Relaxed structures: HfCo2B2

In HfCo2B2, every Co atom was replaced by Ru, Ir or Pt. Each began in the structure of HfCo2B2, and the atoms and the lattice relaxed within its symmetry.

HfCo2B2 (I4/mmm), relaxed in LDA (VASP):
{"group": "I4/mmm", "cell": {"a": 3.399, "c": 8.36}, "sites": [["B", "4e", 0, 0, 0.385], ["Co", "4d", 0, 0.5, 0.25], ["Hf", "2a", 0, 0, 0]]}

HfCo2B2 (I4/mmm), relaxed in BEEF-vdW (VASP):
{"group": "I4/mmm", "cell": {"a": 3.457, "c": 8.515}, "sites": [["B", "4e", 0, 0, 0.3872], ["Co", "4d", 0, 0.5, 0.25], ["Hf", "2a", 0, 0, 0]]}

HfRu2B2 (I4/mmm), relaxed in PBEsol (our DFT code):
{"group": "I4/mmm", "cell": {"a": 3.708, "c": 8.618}, "sites": [["B", "4e", 0, 0, 0.3918], ["Hf", "2a", 0, 0, 0], ["Ru", "4d", 0, 0.5, 0.25]]}

HfRu2B2 (I4/mmm), relaxed in LDA (VASP):
{"group": "I4/mmm", "cell": {"a": 3.693, "c": 8.522}, "sites": [["B", "4e", 0, 0, 0.3923], ["Hf", "2a", 0, 0, 0], ["Ru", "4d", 0, 0.5, 0.25]]}

HfRu2B2 (I4/mmm), relaxed in BEEF-vdW (VASP):
{"group": "I4/mmm", "cell": {"a": 3.746, "c": 8.676}, "sites": [["B", "4e", 0, 0, 0.3938], ["Hf", "2a", 0, 0, 0], ["Ru", "4d", 0, 0.5, 0.25]]}

HfRu2B2 (I4/mmm), relaxed in r2SCAN+rVV10 (our DFT code):
{"group": "I4/mmm", "cell": {"a": 3.727, "c": 8.598}, "sites": [["B", "4e", 0, 0, 0.3913], ["Hf", "2a", 0, 0, 0], ["Ru", "4d", 0, 0.5, 0.25]]}

HfRu2B2 (I4/mmm), relaxed in HSE06 (our DFT code):
{"group": "I4/mmm", "cell": {"a": 3.807, "c": 8.301}, "sites": [["B", "4e", 0, 0, 0.3786], ["Hf", "2a", 0, 0, 0], ["Ru", "4d", 0, 0.5, 0.25]]}

HfIr2B2 (I4/mmm), unstable to distortion according to a learned potential, relaxed in PBEsol (our DFT code):
{"group": "I4/mmm", "cell": {"a": 3.767, "c": 8.566}, "sites": [["B", "4e", 0, 0, 0.3905], ["Hf", "2a", 0, 0, 0], ["Ir", "4d", 0, 0.5, 0.25]]}

HfIr2B2 (I4/mmm), unstable to distortion according to a learned potential, relaxed in LDA (VASP):
{"group": "I4/mmm", "cell": {"a": 3.757, "c": 8.499}, "sites": [["B", "4e", 0, 0, 0.3914], ["Hf", "2a", 0, 0, 0], ["Ir", "4d", 0, 0.5, 0.25]]}

HfIr2B2 (I4/mmm), unstable to distortion according to a learned potential, relaxed in BEEF-vdW (VASP):
{"group": "I4/mmm", "cell": {"a": 3.807, "c": 8.601}, "sites": [["B", "4e", 0, 0, 0.3923], ["Hf", "2a", 0, 0, 0], ["Ir", "4d", 0, 0.5, 0.25]]}

HfIr2B2 (I4/mmm), unstable to distortion according to a learned potential, relaxed in r2SCAN+rVV10 (our DFT code):
{"group": "I4/mmm", "cell": {"a": 3.782, "c": 8.544}, "sites": [["B", "4e", 0, 0, 0.3905], ["Hf", "2a", 0, 0, 0], ["Ir", "4d", 0, 0.5, 0.25]]}

HfIr2B2 (I4/mmm), unstable to distortion according to a learned potential, relaxed in HSE06 (our DFT code):
{"group": "I4/mmm", "cell": {"a": 3.782, "c": 8.55}, "sites": [["B", "4e", 0, 0, 0.3892], ["Hf", "2a", 0, 0, 0], ["Ir", "4d", 0, 0.5, 0.25]]}

HfPt2B2 (I4/mmm), unstable to distortion according to a learned potential, relaxed in PBEsol (our DFT code):
{"group": "I4/mmm", "cell": {"a": 3.703, "c": 9.014}, "sites": [["B", "4e", 0, 0, 0.4062], ["Hf", "2a", 0, 0, 0], ["Pt", "4d", 0, 0.5, 0.25]]}

HfPt2B2 (I4/mmm), unstable to distortion according to a learned potential, relaxed in LDA (VASP):
{"group": "I4/mmm", "cell": {"a": 3.687, "c": 8.952}, "sites": [["B", "4e", 0, 0, 0.4064], ["Hf", "2a", 0, 0, 0], ["Pt", "4d", 0, 0.5, 0.25]]}

HfPt2B2 (I4/mmm), unstable to distortion according to a learned potential, relaxed in BEEF-vdW (VASP):
{"group": "I4/mmm", "cell": {"a": 3.744, "c": 9.091}, "sites": [["B", "4e", 0, 0, 0.4078], ["Hf", "2a", 0, 0, 0], ["Pt", "4d", 0, 0.5, 0.25]]}

HfPt2B2 (I4/mmm), unstable to distortion according to a learned potential, relaxed in r2SCAN+rVV10 (our DFT code):
{"group": "I4/mmm", "cell": {"a": 3.713, "c": 9.027}, "sites": [["B", "4e", 0, 0, 0.4071], ["Hf", "2a", 0, 0, 0], ["Pt", "4d", 0, 0.5, 0.25]]}

HfPt2B2 (I4/mmm), unstable to distortion according to a learned potential, relaxed in HSE06 (our DFT code):
{"group": "I4/mmm", "cell": {"a": 3.709, "c": 9.056}, "sites": [["B", "4e", 0, 0, 0.4071], ["Hf", "2a", 0, 0, 0], ["Pt", "4d", 0, 0.5, 0.25]]}

HfIr2B2 (I4/mmm), held on the lattice of HfCo2B2, relaxed in r2SCAN (our DFT code):
{"group": "I4/mmm", "cell": {"a": 3.437, "c": 8.468}, "sites": [["B", "4e", 0, 0, 0.4005], ["Hf", "2a", 0, 0, 0], ["Ir", "4d", 0, 0.5, 0.25]]}

HfIr2B2 (I4/mmm), held on the lattice of HfCo2B2, relaxed in PBEsol (our DFT code):
{"group": "I4/mmm", "cell": {"a": 3.421, "c": 8.452}, "sites": [["B", "4e", 0, 0, 0.4011], ["Hf", "2a", 0, 0, 0], ["Ir", "4d", 0, 0.5, 0.25]]}

HfIr2B2 (I4/mmm), held on the lattice of HfCo2B2, relaxed in LDA (VASP):
{"group": "I4/mmm", "cell": {"a": 3.399, "c": 8.36}, "sites": [["B", "4e", 0, 0, 0.4023], ["Hf", "2a", 0, 0, 0], ["Ir", "4d", 0, 0.5, 0.25]]}

HfIr2B2 (I4/mmm), held on the lattice of HfCo2B2, relaxed in BEEF-vdW (VASP):
{"group": "I4/mmm", "cell": {"a": 3.457, "c": 8.515}, "sites": [["B", "4e", 0, 0, 0.4015], ["Hf", "2a", 0, 0, 0], ["Ir", "4d", 0, 0.5, 0.25]]}

HfIr2B2 (I4/mmm), held on the lattice of HfCo2B2, relaxed in r2SCAN+rVV10 (our DFT code):
{"group": "I4/mmm", "cell": {"a": 3.43, "c": 8.448}, "sites": [["B", "4e", 0, 0, 0.4007], ["Hf", "2a", 0, 0, 0], ["Ir", "4d", 0, 0.5, 0.25]]}

HfIr2B2 (I4/mmm), held on the lattice of HfCo2B2, relaxed in HSE06 (our DFT code):
{"group": "I4/mmm", "cell": {"a": 3.455, "c": 8.343}, "sites": [["B", "4e", 0, 0, 0.398], ["Hf", "2a", 0, 0, 0], ["Ir", "4d", 0, 0.5, 0.25]]}
